Relaxed structures: NbCo2Cu

In NbCo2Cu, one Cu atom in 8 was replaced by Ni, Ag or Au. All runs used one cell of 32 atoms, in which the atoms and the lattice relaxed.

NbCo2Cu (Fm-3m), relaxed in HSE06:
{"group": "Fm-3m", "cell": {"a": 5.786}, "sites": [["Co", "8c", 0.25, 0.25, 0.25], ["Cu", "4b", 0, 0, 0.5], ["Nb", "4a", 0, 0, 0]]}

NbCo2Cu (Fm-3m), relaxed in HSE12s:
{"group": "Fm-3m", "cell": {"a": 5.783}, "sites": [["Co", "8c", 0.25, 0.25, 0.25], ["Cu", "4b", 0, 0, 0.5], ["Nb", "4a", 0, 0, 0]]}

Ni substituting for Cu in NbCo2Cu (Fm-3m), 1 in 8, relaxed in r2SCAN:
{"group": "Fm-3m", "cell": {"a": 11.587}, "sites": [["Co", "32f", 0.1249, 0.1249, 0.1249], ["Co", "32f", 0.1254, 0.1254, 0.3746], ["Cu", "4a", 0, 0, 0], ["Cu", "24d", 0, 0.25, 0.25], ["Nb", "8c", 0.25, 0.25, 0.25], ["Nb", "24e", 0, 0, 0.2518], ["Ni", "4b", 0, 0, 0.5]]}

Ni substituting for Cu in NbCo2Cu (Fm-3m), 1 in 8, relaxed in PBEsol:
{"group": "Fm-3m", "cell": {"a": 11.538}, "sites": [["Co", "32f", 0.1249, 0.1249, 0.1249], ["Co", "32f", 0.1254, 0.1254, 0.3746], ["Cu", "4a", 0, 0, 0], ["Cu", "24d", 0, 0.25, 0.25], ["Nb", "8c", 0.25, 0.25, 0.25], ["Nb", "24e", 0, 0, 0.2518], ["Ni", "4b", 0, 0, 0.5]]}

Ni substituting for Cu in NbCo2Cu (Fm-3m), 1 in 8, relaxed in HSE06:
{"group": "Fm-3m", "cell": {"a": 11.559}, "sites": [["Co", "32f", 0.1247, 0.1247, 0.1247], ["Co", "32f", 0.1258, 0.1258, 0.3742], ["Cu", "4a", 0, 0, 0], ["Cu", "24d", 0, 0.25, 0.25], ["Nb", "8c", 0.25, 0.25, 0.25], ["Nb", "24e", 0, 0, 0.2527], ["Ni", "4b", 0, 0, 0.5]]}

Ag substituting for Cu in NbCo2Cu (Fm-3m), 1 in 8, relaxed in r2SCAN:
{"group": "Fm-3m", "cell": {"a": 11.647}, "sites": [["Ag", "4b", 0, 0, 0.5], ["Co", "32f", 0.1248, 0.1248, 0.1248], ["Co", "32f", 0.128, 0.128, 0.372], ["Cu", "4a", 0, 0, 0], ["Cu", "24d", 0, 0.25, 0.25], ["Nb", "8c", 0.25, 0.25, 0.25], ["Nb", "24e", 0, 0, 0.2485]]}

Ag substituting for Cu in NbCo2Cu (Fm-3m), 1 in 8, relaxed in PBEsol:
{"group": "Fm-3m", "cell": {"a": 11.597}, "sites": [["Ag", "4b", 0, 0, 0.5], ["Co", "32f", 0.1248, 0.1248, 0.1248], ["Co", "32f", 0.128, 0.128, 0.372], ["Cu", "4a", 0, 0, 0], ["Cu", "24d", 0, 0.25, 0.25], ["Nb", "8c", 0.25, 0.25, 0.25], ["Nb", "24e", 0, 0, 0.2486]]}

Ag substituting for Cu in NbCo2Cu (Fm-3m), 1 in 8, relaxed in HSE06:
{"group": "Fm-3m", "cell": {"a": 11.622}, "sites": [["Ag", "4b", 0, 0, 0.5], ["Co", "32f", 0.1248, 0.1248, 0.1248], ["Co", "32f", 0.1279, 0.1279, 0.3721], ["Cu", "4a", 0, 0, 0], ["Cu", "24d", 0, 0.25, 0.25], ["Nb", "8c", 0.25, 0.25, 0.25], ["Nb", "24e", 0, 0, 0.2486]]}

Au substituting for Cu in NbCo2Cu (Fm-3m), 1 in 8, relaxed in r2SCAN:
{"group": "Fm-3m", "cell": {"a": 11.652}, "sites": [["Au", "4b", 0, 0, 0.5], ["Co", "32f", 0.1246, 0.1246, 0.1246], ["Co", "32f", 0.1288, 0.1288, 0.3712], ["Cu", "4a", 0, 0, 0], ["Cu", "24d", 0, 0.25, 0.25], ["Nb", "8c", 0.25, 0.25, 0.25], ["Nb", "24e", 0, 0, 0.2492]]}

Au substituting for Cu in NbCo2Cu (Fm-3m), 1 in 8, relaxed in PBEsol:
{"group": "Fm-3m", "cell": {"a": 11.602}, "sites": [["Au", "4b", 0, 0, 0.5], ["Co", "32f", 0.1247, 0.1247, 0.1247], ["Co", "32f", 0.1288, 0.1288, 0.3712], ["Cu", "4a", 0, 0, 0], ["Cu", "24d", 0, 0.25, 0.25], ["Nb", "8c", 0.25, 0.25, 0.25], ["Nb", "24e", 0, 0, 0.2492]]}

Au substituting for Cu in NbCo2Cu (Fm-3m), 1 in 8, relaxed in HSE06:
{"group": "Fm-3m", "cell": {"a": 11.625}, "sites": [["Au", "4b", 0, 0, 0.5], ["Co", "32f", 0.1246, 0.1246, 0.1246], ["Co", "32f", 0.1288, 0.1288, 0.3712], ["Cu", "4a", 0, 0, 0], ["Cu", "24d", 0, 0.25, 0.25], ["Nb", "8c", 0.25, 0.25, 0.25], ["Nb", "24e", 0, 0, 0.2494]]}

Au substituting for Cu in NbCo2Cu (Fm-3m), 1 in 8, relaxed in HSE12s:
{"group": "Fm-3m", "cell": {"a": 11.62}, "sites": [["Au", "4b", 0, 0, 0.5], ["Co", "32f", 0.1248, 0.1248, 0.1248], ["Co", "32f", 0.1289, 0.1289, 0.3711], ["Cu", "4a", 0, 0, 0], ["Cu", "24d", 0, 0.25, 0.25], ["Nb", "8c", 0.25, 0.25, 0.25], ["Nb", "24e", 0, 0, 0.2495]]}
